Relaxed structures: HfAuGa

In HfAuGa, every Hf atom was replaced by Ti or Zr. Each began in the structure of HfAuGa, and the atoms and the lattice relaxed within its symmetry.

HfAuGa (F-43m), relaxed in LDA (GPAW):
{"group": "F-43m", "cell": {"a": 6.148}, "sites": [["Au", "4c", 0.25, 0.25, 0.25], ["Ga", "4b", 0, 0, 0.5], ["Hf", "4a", 0, 0, 0]]}

TiAuGa (F-43m), relaxed in LDA (GPAW):
{"group": "F-43m", "cell": {"a": 5.975}, "sites": [["Au", "4c", 0.25, 0.25, 0.25], ["Ga", "4b", 0, 0, 0.5], ["Ti", "4a", 0, 0, 0]]}

ZrAuGa (F-43m), relaxed in LDA (GPAW):
{"group": "F-43m", "cell": {"a": 6.175}, "sites": [["Au", "4c", 0.25, 0.25, 0.25], ["Ga", "4b", 0, 0, 0.5], ["Zr", "4a", 0, 0, 0]]}

TiAuGa (F-43m), held on the lattice of HfAuGa, relaxed in LDA (GPAW):
{"group": "F-43m", "cell": {"a": 6.148}, "sites": [["Au", "4c", 0.25, 0.25, 0.25], ["Ga", "4b", 0, 0, 0.5], ["Ti", "4a", 0, 0, 0]]}
